Relaxed structures: InAl2NP2

Films of InAl2NP2 with (100) faces were cut to different thicknesses. Each has the bulk's composition, and bare surfaces. Indices refer to the conventional cell of the ordered crystal (Imm2). The in-plane lattice was held at the bulk's, and all atoms relaxed.

InAl2NP2 (Imm2), relaxed in r2SCAN+D4:
{"group": "Imm2", "cell": {"a": 3.76, "b": 11.04, "c": 5.242}, "sites": [["Al", "4d", 0, 0.3552, 0.9723], ["In", "2a", 0, 0, 0.0504], ["N", "2b", 0, 0.5, 0.7867], ["P", "4d", 0, 0.1726, 0.7341]]}

The (100) surface of InAl2NP2 (Imm2), 3.8 Å film, relaxed in HSE06:
12
Lattice="11.054 0 0 0 5.2534 0 0 0 14.8811" pbc="T T F"
P 3.322 1.457 6.036
P 7.732 1.457 6.036
In 5.527 2.459 6.62
N 0 1.734 7.41
Al 1.682 2.357 7.42
Al 9.372 2.357 7.42
N 5.527 4.36 7.471
Al 3.845 4.984 7.461
Al 7.209 4.984 7.461
In 0 5.086 8.261
P 2.205 4.084 8.845
P 8.849 4.084 8.845

The (100) surface of InAl2NP2 (Imm2), 3.8 Å film, relaxed in PBEsol:
12
Lattice="11.0659 0 0 0 5.2381 0 0 0 14.8811" pbc="T T F"
P 3.33 1.461 6.02
P 7.736 1.461 6.02
In 5.533 2.437 6.658
N 0 1.729 7.385
Al 1.695 2.349 7.426
Al 9.371 2.349 7.426
N 5.533 4.348 7.496
Al 3.838 4.968 7.455
Al 7.228 4.968 7.455
In 0 5.056 8.223
P 2.203 4.08 8.861
P 8.863 4.08 8.861

The (100) surface of InAl2NP2 (Imm2), 3.8 Å film, relaxed in r2SCAN:
12
Lattice="11.0704 0 0 0 5.2567 0 0 0 14.8811" pbc="T T F"
P 3.327 1.456 6.038
P 7.744 1.456 6.038
In 5.535 2.456 6.624
N 0 1.738 7.403
Al 1.685 2.36 7.417
Al 9.385 2.36 7.417
N 5.535 4.366 7.478
Al 3.85 4.989 7.464
Al 7.22 4.989 7.464
In 0 5.085 8.257
P 2.208 4.085 8.843
P 8.862 4.085 8.843

The (100) surface of InAl2NP2 (Imm2), 3.8 Å film, relaxed in r2SCAN+D4:
12
Lattice="11.0361 0 0 0 5.244 0 0 0 14.8811" pbc="T T F"
P 3.31 1.452 6.028
P 7.726 1.452 6.028
In 5.518 2.449 6.613
N 0 1.733 7.408
Al 1.683 2.356 7.419
Al 9.353 2.356 7.419
N 5.518 4.355 7.473
Al 3.835 4.978 7.462
Al 7.201 4.978 7.462
In 0 5.071 8.268
P 2.208 4.074 8.853
P 8.828 4.074 8.853

The (100) surface of InAl2NP2 (Imm2), 5.6 Å film, relaxed in HSE06:
18
Lattice="11.054 0 0 0 5.2534 0 0 0 16.7621" pbc="T T F"
P 3.634 1.219 6.249
P 7.42 1.219 6.249
N 0 1.627 6.7
Al 1.655 2.272 6.797
Al 9.399 2.272 6.797
In 5.527 2.786 6.764
Al 3.936 0.095 8.381
Al 7.118 0.095 8.381
In 0 0.212 8.381
P 2 3.983 8.381
P 9.054 3.983 8.381
N 5.527 4.3 8.381
Al 1.655 2.272 9.965
Al 9.399 2.272 9.965
In 5.527 2.786 9.998
N 0 1.627 10.062
P 3.634 1.219 10.513
P 7.42 1.219 10.513

The (100) surface of InAl2NP2 (Imm2), 5.6 Å film, relaxed in PBEsol:
18
Lattice="11.0659 0 0 0 5.2381 0 0 0 16.7621" pbc="T T F"
P 3.646 1.206 6.236
P 7.42 1.206 6.236
N 0 1.611 6.683
Al 1.664 2.258 6.806
Al 9.402 2.258 6.806
In 5.533 2.78 6.772
Al 3.943 0.119 8.381
Al 7.123 0.119 8.381
In 0 0.212 8.381
P 2.01 3.983 8.381
P 9.056 3.983 8.381
N 5.533 4.3 8.381
Al 1.664 2.258 9.956
Al 9.402 2.258 9.956
In 5.533 2.78 9.99
N 0 1.611 10.079
P 3.646 1.206 10.526
P 7.42 1.206 10.526

The (100) surface of InAl2NP2 (Imm2), 5.6 Å film, relaxed in r2SCAN:
18
Lattice="11.0704 0 0 0 5.2567 0 0 0 16.7621" pbc="T T F"
P 3.634 1.218 6.249
P 7.436 1.218 6.249
N 0 1.628 6.695
Al 1.656 2.276 6.791
Al 9.414 2.276 6.791
In 5.535 2.788 6.757
Al 3.938 0.095 8.381
Al 7.132 0.095 8.381
In 0 0.207 8.381
P 2.004 3.982 8.381
P 9.066 3.982 8.381
N 5.535 4.313 8.381
Al 1.656 2.276 9.971
Al 9.414 2.276 9.971
In 5.535 2.788 10.005
N 0 1.628 10.067
P 3.634 1.218 10.513
P 7.436 1.218 10.513

The (100) surface of InAl2NP2 (Imm2), 5.6 Å film, relaxed in r2SCAN+D4:
18
Lattice="11.0361 0 0 0 5.244 0 0 0 16.7621" pbc="T T F"
P 3.625 1.212 6.246
P 7.411 1.212 6.246
N 0 1.621 6.693
Al 1.654 2.271 6.789
Al 9.382 2.271 6.789
In 5.518 2.787 6.756
Al 3.926 0.099 8.381
Al 7.11 0.099 8.381
In 0 0.207 8.381
P 2 3.971 8.381
P 9.036 3.971 8.381
N 5.518 4.303 8.381
Al 1.654 2.271 9.973
Al 9.382 2.271 9.973
In 5.518 2.787 10.006
N 0 1.621 10.069
P 3.625 1.212 10.516
P 7.411 1.212 10.516

The (100) surface of InAl2NP2 (Imm2), 7.5 Å film, relaxed in HSE06:
24
Lattice="11.054 0 0 0 5.2534 0 0 0 18.6431" pbc="T T F"
P 3.577 1.21 6.175
P 7.477 1.21 6.175
N 0 1.626 6.838
In 5.527 2.657 6.784
Al 1.658 2.266 6.91
Al 9.396 2.266 6.91
Al 3.918 5.235 8.198
Al 7.136 5.235 8.198
N 5.527 4.24 8.269
In 0 0.285 8.488
P 1.949 3.958 8.472
P 9.105 3.958 8.472
P 3.578 1.331 10.171
P 7.476 1.331 10.171
In 5.527 2.912 10.155
N 0 1.614 10.374
Al 1.609 2.608 10.445
Al 9.445 2.608 10.445
Al 3.869 4.893 11.733
Al 7.185 4.893 11.733
N 5.527 4.253 11.805
In 0 0.03 11.859
P 1.95 3.837 12.468
P 9.104 3.837 12.468

The (100) surface of InAl2NP2 (Imm2), 7.5 Å film, relaxed in PBEsol:
24
Lattice="11.0659 0 0 0 5.2381 0 0 0 18.6431" pbc="T T F"
P 3.587 1.197 6.162
P 7.479 1.197 6.162
N 0 1.613 6.818
In 5.533 2.64 6.804
Al 1.668 2.252 6.92
Al 9.398 2.252 6.92
Al 3.923 5.232 8.198
Al 7.143 5.232 8.198
N 5.533 4.233 8.279
In 0 0.287 8.488
P 1.955 3.956 8.476
P 9.111 3.956 8.476
P 3.578 1.337 10.167
P 7.488 1.337 10.167
In 5.533 2.906 10.155
N 0 1.614 10.364
Al 1.61 2.613 10.445
Al 9.456 2.613 10.445
Al 3.865 4.872 11.723
Al 7.201 4.872 11.723
In 0 0.021 11.839
N 5.533 4.232 11.825
P 1.946 3.816 12.481
P 9.12 3.816 12.481

The (100) surface of InAl2NP2 (Imm2), 7.5 Å film, relaxed in r2SCAN:
24
Lattice="11.0704 0 0 0 5.2567 0 0 0 18.6431" pbc="T T F"
P 3.58 1.21 6.178
P 7.49 1.21 6.178
N 0 1.623 6.824
In 5.535 2.663 6.778
Al 1.658 2.269 6.897
Al 9.413 2.269 6.897
Al 3.921 5.24 8.202
Al 7.149 5.24 8.202
N 5.535 4.253 8.275
In 0 0.28 8.484
P 1.953 3.956 8.462
P 9.118 3.956 8.462
P 3.582 1.328 10.181
P 7.488 1.328 10.181
In 5.535 2.908 10.16
N 0 1.624 10.368
Al 1.614 2.611 10.441
Al 9.456 2.611 10.441
Al 3.877 4.897 11.746
Al 7.193 4.897 11.746
N 5.535 4.251 11.819
In 0 0.035 11.865
P 1.955 3.839 12.465
P 9.116 3.839 12.465

The (100) surface of InAl2NP2 (Imm2), 7.5 Å film, relaxed in r2SCAN+D4:
24
Lattice="11.0361 0 0 0 5.244 0 0 0 18.6431" pbc="T T F"
P 3.571 1.203 6.177
P 7.465 1.203 6.177
N 0 1.616 6.822
In 5.518 2.659 6.779
Al 1.655 2.265 6.896
Al 9.381 2.265 6.896
Al 3.908 5.229 8.203
Al 7.128 5.229 8.203
N 5.518 4.241 8.278
In 0 0.281 8.486
P 1.947 3.947 8.465
P 9.089 3.947 8.465
P 3.571 1.325 10.178
P 7.465 1.325 10.178
In 5.518 2.903 10.157
N 0 1.619 10.365
Al 1.61 2.607 10.44
Al 9.426 2.607 10.44
Al 3.863 4.887 11.747
Al 7.173 4.887 11.747
N 5.518 4.238 11.821
In 0 0.037 11.864
P 1.947 3.825 12.466
P 9.089 3.825 12.466

The (100) surface of InAl2NP2 (Imm2), 9.4 Å film, relaxed in HSE06:
30
Lattice="11.054 0 0 0 5.2534 0 0 0 20.5241" pbc="T T F"
P 3.615 1.181 6.217
P 7.439 1.181 6.217
N 0 1.591 6.801
Al 1.659 2.226 6.857
Al 9.395 2.226 6.857
In 5.527 2.661 6.862
Al 3.933 0 8.272
Al 7.121 0 8.272
P 1.971 3.941 8.387
P 9.083 3.941 8.387
N 5.527 4.243 8.364
In 0 0.225 8.459
P 3.668 1.305 10.262
P 7.386 1.305 10.262
N 0 1.561 10.262
Al 1.62 2.518 10.262
Al 9.434 2.518 10.262
In 5.527 3.067 10.262
In 0 0.225 12.065
P 1.971 3.941 12.137
P 9.083 3.941 12.137
N 5.527 4.243 12.16
Al 3.933 0 12.252
Al 7.121 0 12.252
N 0 1.591 13.723
Al 1.659 2.226 13.667
Al 9.395 2.226 13.667
In 5.527 2.661 13.662
P 3.615 1.181 14.307
P 7.439 1.181 14.307

The (100) surface of InAl2NP2 (Imm2), 9.4 Å film, relaxed in PBEsol:
30
Lattice="11.0659 0 0 0 5.2381 0 0 0 20.5241" pbc="T T F"
P 3.626 1.167 6.204
P 7.44 1.167 6.204
N 0 1.575 6.79
Al 1.669 2.209 6.87
Al 9.397 2.209 6.87
In 5.533 2.645 6.878
Al 3.938 0.013 8.272
Al 7.128 0.013 8.272
P 1.979 3.938 8.39
P 9.087 3.938 8.39
N 5.533 4.236 8.367
In 0 0.221 8.463
P 3.674 1.309 10.262
P 7.392 1.309 10.262
N 0 1.557 10.262
Al 1.624 2.514 10.262
Al 9.442 2.514 10.262
In 5.533 3.065 10.262
In 0 0.221 12.061
P 1.979 3.938 12.134
P 9.087 3.938 12.134
N 5.533 4.236 12.157
Al 3.938 0.013 12.252
Al 7.128 0.013 12.252
In 5.533 2.645 13.646
N 0 1.575 13.734
Al 1.669 2.209 13.654
Al 9.397 2.209 13.654
P 3.626 1.167 14.32
P 7.44 1.167 14.32

The (100) surface of InAl2NP2 (Imm2), 9.4 Å film, relaxed in r2SCAN:
30
Lattice="11.0704 0 0 0 5.2567 0 0 0 20.5241" pbc="T T F"
P 3.616 1.181 6.214
P 7.455 1.181 6.214
N 0 1.59 6.792
Al 1.66 2.229 6.848
Al 9.41 2.229 6.848
In 5.535 2.665 6.848
Al 3.936 0 8.269
Al 7.135 0 8.269
P 1.975 3.941 8.382
P 9.095 3.941 8.382
N 5.535 4.253 8.36
In 0 0.221 8.458
P 3.67 1.302 10.262
P 7.401 1.302 10.262
N 0 1.571 10.262
Al 1.625 2.522 10.262
Al 9.445 2.522 10.262
In 5.535 3.063 10.262
In 0 0.221 12.066
P 1.975 3.941 12.142
P 9.095 3.941 12.142
N 5.535 4.253 12.164
Al 3.936 0 12.255
Al 7.135 0 12.255
N 0 1.59 13.732
Al 1.66 2.229 13.676
Al 9.41 2.229 13.676
In 5.535 2.665 13.676
P 3.616 1.181 14.31
P 7.455 1.181 14.31

The (100) surface of InAl2NP2 (Imm2), 9.4 Å film, relaxed in r2SCAN+D4:
30
Lattice="11.0361 0 0 0 5.244 0 0 0 20.5241" pbc="T T F"
P 3.606 1.174 6.216
P 7.43 1.174 6.216
N 0 1.583 6.795
Al 1.657 2.225 6.85
Al 9.379 2.225 6.85
In 5.518 2.661 6.853
Al 3.923 0.002 8.273
Al 7.113 0.002 8.273
P 1.97 3.931 8.387
P 9.066 3.931 8.387
N 5.518 4.243 8.365
In 0 0.22 8.462
P 3.66 1.3 10.262
P 7.376 1.3 10.262
N 0 1.565 10.262
Al 1.621 2.515 10.262
Al 9.415 2.515 10.262
In 5.518 3.059 10.262
In 0 0.22 12.062
P 1.97 3.931 12.137
P 9.066 3.931 12.137
N 5.518 4.243 12.16
Al 3.923 0.002 12.251
Al 7.113 0.002 12.251
N 0 1.583 13.729
Al 1.657 2.225 13.674
Al 9.379 2.225 13.674
In 5.518 2.661 13.671
P 3.606 1.174 14.308
P 7.43 1.174 14.308
